Relaxed structures: Cu3Ni

Films of Cu3Ni with (111) faces were cut to different thicknesses. Each has the bulk's composition, and bare surfaces. The in-plane lattice was held at the bulk's, and all atoms relaxed.

The (111) surface of Cu3Ni (Pm-3m), 4.1 Å film, relaxed in PBEsol (VASP):
8
Lattice="5.0004 0 0 -2.5002 4.3305 0 0 0 15.0415" pbc="T T F"
Cu 0 1.434 6.483
Cu -1.258 3.613 6.483
Cu 1.258 3.613 6.483
Ni 2.5 1.443 6.622
Ni 0 2.887 8.419
Cu 1.242 0.717 8.558
Cu 3.758 0.717 8.558
Cu 2.5 2.896 8.558

The (111) surface of Cu3Ni (Pm-3m), 4.1 Å film, relaxed in PBE (SIESTA):
8
Lattice="5.0814 0 0 -2.5407 4.4006 0 0 0 15.0415" pbc="T T F"
Cu 0 1.457 6.454
Cu -1.279 3.672 6.454
Cu 1.279 3.672 6.454
Ni 2.541 1.467 6.622
Ni 0 2.934 8.42
Cu 1.262 0.729 8.587
Cu 3.82 0.729 8.587
Cu 2.541 2.944 8.587

The (111) surface of Cu3Ni (Pm-3m), 6.1 Å film, relaxed in PBEsol (VASP):
12
Lattice="5.0004 0 0 -2.5002 4.3305 0 0 0 17.0831" pbc="T T F"
Cu 0 1.446 6.509
Cu -1.248 3.608 6.509
Cu 1.248 3.608 6.509
Ni 2.5 1.443 6.555
Cu 1.25 0.722 8.542
Cu 3.75 0.722 8.542
Ni 0 2.887 8.542
Cu 2.5 2.887 8.542
Ni 0 0 10.528
Cu -1.248 2.166 10.574
Cu 1.248 2.166 10.574
Cu 0 4.328 10.574

The (111) surface of Cu3Ni (Pm-3m), 6.1 Å film, relaxed in PBE (SIESTA):
12
Lattice="5.0814 0 0 -2.5407 4.4006 0 0 0 17.0831" pbc="T T F"
Cu 0 1.469 6.47
Ni 2.541 1.467 6.531
Cu -1.268 3.666 6.47
Cu 1.268 3.666 6.47
Cu 1.27 0.733 8.542
Cu 3.811 0.733 8.542
Ni 0 2.934 8.542
Cu 2.541 2.934 8.542
Ni 0 0 10.552
Cu -1.268 2.201 10.613
Cu 1.268 2.201 10.613
Cu 0 4.398 10.613

The (111) surface of Cu3Ni (Pm-3m), 8.2 Å film, relaxed in PBEsol (VASP):
16
Lattice="5.0004 0 0 -2.5002 4.3305 0 0 0 19.1246" pbc="T T F"
Cu 0 1.445 6.505
Cu -1.249 3.608 6.505
Cu 1.249 3.608 6.505
Ni 2.5 1.443 6.568
Cu 1.245 0.719 8.549
Cu 3.755 0.719 8.549
Ni 0 2.887 8.527
Cu 2.5 2.893 8.549
Ni 0 0 10.597
Cu -1.245 2.168 10.576
Cu 1.245 2.168 10.576
Cu 0 4.325 10.576
Cu 0 1.442 12.62
Ni 2.5 1.443 12.557
Cu -1.251 3.609 12.62
Cu 1.251 3.609 12.62

The (111) surface of Cu3Ni (Pm-3m), 8.2 Å film, relaxed in PBE (SIESTA):
16
Lattice="5.0814 0 0 -2.5407 4.4006 0 0 0 19.1246" pbc="T T F"
Cu 0 1.468 6.456
Ni 2.541 1.467 6.535
Cu -1.27 3.667 6.456
Cu 1.27 3.667 6.456
Cu 1.264 0.73 8.535
Cu 3.818 0.73 8.535
Ni 0 2.934 8.506
Cu 2.541 2.941 8.535
Ni 0 0 10.619
Cu -1.264 2.204 10.589
Cu 1.264 2.204 10.589
Cu 0 4.393 10.589
Ni 2.541 1.467 12.59
Cu 0 1.466 12.669
Cu -1.271 3.668 12.669
Cu 1.271 3.668 12.669
